Relaxed structures: La8Ir3Te4Se

One point defect at a time was put into La8Ir3Te4Se: Ir-on-Te antisite (site 2 of 2); La vacancy (next to 3 Ir and 3 Te); Ir vacancy. The perfect cell has 32 atoms. Its lattice was held, and the atoms relaxed.

La8Ir3Te4Se (R-3m), relaxed in r2SCAN:
{"group": "R-3m", "cell": {"a": 8.699, "c": 22.76}, "sites": [["Ir", "9d", 0, 0.5, 0.5], ["La", "6c", 0, 0, 0.2368], ["La", "18h", 0.016, 0.508, 0.7627], ["Se", "3b", 0, 0, 0.5], ["Te", "3a", 0, 0, 0], ["Te", "9e", 0, 0.5, 0]]}

La8Ir3Te4Se (R-3m), relaxed in PBEsol:
{"group": "R-3m", "cell": {"a": 8.562, "c": 22.425}, "sites": [["Ir", "9d", 0, 0.5, 0.5], ["La", "6c", 0, 0, 0.2368], ["La", "18h", 0.0144, 0.5072, 0.7621], ["Se", "3b", 0, 0, 0.5], ["Te", "3a", 0, 0, 0], ["Te", "9e", 0, 0.5, 0]]}

A neutral Ir-on-Te antisite (site 2 of 2) in La8Ir3Te4Se (R-3m), 32-atom cell, relaxed in r2SCAN:
{"group": "C2/m", "cell": {"a": 15.067, "b": 8.699, "c": 15.983, "beta": 108.31}, "sites": [["Ir", "2c", 0, 0, 0.5], ["Ir", "4i", 0.2486, 0, 0.2544], ["Ir", "8j", 0.0012, 0.2485, 0.7476], ["La", "4i", 0.1077, 0.5, 0.3543], ["La", "4i", 0.111, 0, 0.8551], ["La", "4i", 0.1124, 0, 0.3641], ["La", "4i", 0.1185, 0.5, 0.8521], ["La", "8j", 0.116, 0.2359, 0.6292], ["La", "8j", 0.1325, 0.231, 0.149], ["Se", "4i", 0.2495, 0.5, 0.2517], ["Te", "2a", 0, 0, 0], ["Te", "2b", 0, 0.5, 0], ["Te", "2d", 0, 0.5, 0.5], ["Te", "4e", 0.25, 0.25, 0], ["Te", "4f", 0.25, 0.25, 0.5]]}

A neutral Ir-on-Te antisite (site 2 of 2) in La8Ir3Te4Se (R-3m), 32-atom cell, relaxed in PBEsol:
{"group": "C2/m", "cell": {"a": 14.83, "b": 8.562, "c": 15.746, "beta": 108.3}, "sites": [["Ir", "2c", 0, 0, 0.5], ["Ir", "4i", 0.2491, 0.5, 0.7425], ["Ir", "8j", 0.0008, 0.2483, 0.7482], ["La", "4i", 0.1099, 0.5, 0.356], ["La", "4i", 0.1123, 0, 0.8566], ["La", "4i", 0.1124, 0, 0.3647], ["La", "4i", 0.1191, 0.5, 0.8521], ["La", "8j", 0.117, 0.238, 0.63], ["La", "8j", 0.1318, 0.2328, 0.1483], ["Se", "4i", 0.2496, 0.5, 0.2514], ["Te", "2a", 0, 0, 0], ["Te", "2b", 0, 0.5, 0], ["Te", "2d", 0, 0.5, 0.5], ["Te", "4e", 0.25, 0.25, 0], ["Te", "4f", 0.25, 0.25, 0.5]]}

A neutral La vacancy (next to 3 Ir and 3 Te) in La8Ir3Te4Se (R-3m), 32-atom cell, relaxed in r2SCAN:
{"group": "R3m", "cell": {"a": 8.699, "c": 45.52}, "sites": [["Ir", "9b", 0.001, 0.5005, 0.7506], ["Ir", "9b", 0.1766, 0.3533, 0.5812], ["La", "3a", 0, 0, 0.1206], ["La", "3a", 0, 0, 0.3822], ["La", "3a", 0, 0, 0.6155], ["La", "9b", 0.0125, 0.5062, 0.1198], ["La", "9b", 0.0218, 0.5109, 0.6177], ["La", "9b", 0.1735, 0.347, 0.2142], ["La", "9b", 0.1749, 0.3497, 0.7153], ["Se", "3a", 0, 0, 0.2502], ["Se", "3a", 0, 0, 0.7502], ["Te", "3a", 0, 0, 0.5008], ["Te", "3a", 0, 0, 0.9997], ["Te", "9b", 0.0003, 0.5001, 0.9986], ["Te", "9b", 0.0069, 0.5035, 0.5024]]}

A neutral La vacancy (next to 3 Ir and 3 Te) in La8Ir3Te4Se (R-3m), 32-atom cell, relaxed in PBEsol:
{"group": "R3m", "cell": {"a": 8.562, "c": 44.851}, "sites": [["Ir", "9b", 0.0233, 0.5116, 0.7527], ["Ir", "9b", 0.1674, 0.3348, 0.5826], ["La", "3a", 0, 0, 0.3849], ["La", "3a", 0, 0, 0.6179], ["La", "3a", 0, 0, 0.879], ["La", "9b", 0.0127, 0.5063, 0.1192], ["La", "9b", 0.0147, 0.5074, 0.6184], ["La", "9b", 0.1722, 0.3444, 0.2132], ["La", "9b", 0.1769, 0.3539, 0.7155], ["Se", "3a", 0, 0, 0.2498], ["Se", "3a", 0, 0, 0.7497], ["Te", "3a", 0, 0, 0.0002], ["Te", "3a", 0, 0, 0.4993], ["Te", "9b", 0.0005, 0.5002, 0.0014], ["Te", "9b", 0.172, 0.344, 0.8307]]}

A neutral Ir vacancy in La8Ir3Te4Se (R-3m), 32-atom cell, relaxed in r2SCAN:
{"group": "C2/m", "cell": {"a": 15.067, "b": 8.699, "c": 15.983, "beta": 108.31}, "sites": [["Ir", "2a", 0, 0, 0], ["Ir", "4e", 0.25, 0.25, 0], ["Ir", "4f", 0.25, 0.25, 0.5], ["La", "4i", 0.1313, 0, 0.3891], ["La", "4i", 0.133, 0.5, 0.3902], ["La", "4i", 0.1346, 0, 0.8957], ["La", "4i", 0.145, 0.5, 0.8975], ["La", "8j", 0.1175, 0.236, 0.1075], ["La", "8j", 0.1354, 0.2486, 0.6068], ["Se", "2b", 0, 0.5, 0], ["Se", "2c", 0, 0, 0.5], ["Te", "4i", 0.2447, 0.5, 0.2481], ["Te", "4i", 0.2481, 0, 0.2513], ["Te", "8j", 0.0071, 0.2534, 0.748]]}

A neutral Ir vacancy in La8Ir3Te4Se (R-3m), 32-atom cell, relaxed in PBEsol:
{"group": "C2/m", "cell": {"a": 14.83, "b": 8.562, "c": 15.746, "beta": 108.3}, "sites": [["Ir", "2d", 0, 0.5, 0.5], ["Ir", "4e", 0.25, 0.25, 0], ["Ir", "4f", 0.25, 0.25, 0.5], ["La", "4i", 0.1306, 0.5, 0.395], ["La", "4i", 0.1362, 0.5, 0.8921], ["La", "4i", 0.1384, 0, 0.8932], ["La", "4i", 0.139, 0, 0.3935], ["La", "8j", 0.1223, 0.2618, 0.6073], ["La", "8j", 0.1287, 0.2532, 0.1114], ["Se", "2b", 0, 0.5, 0], ["Se", "2c", 0, 0, 0.5], ["Te", "4i", 0.2473, 0, 0.7465], ["Te", "4i", 0.2493, 0, 0.2489], ["Te", "8j", 0.001, 0.2476, 0.2479]]}
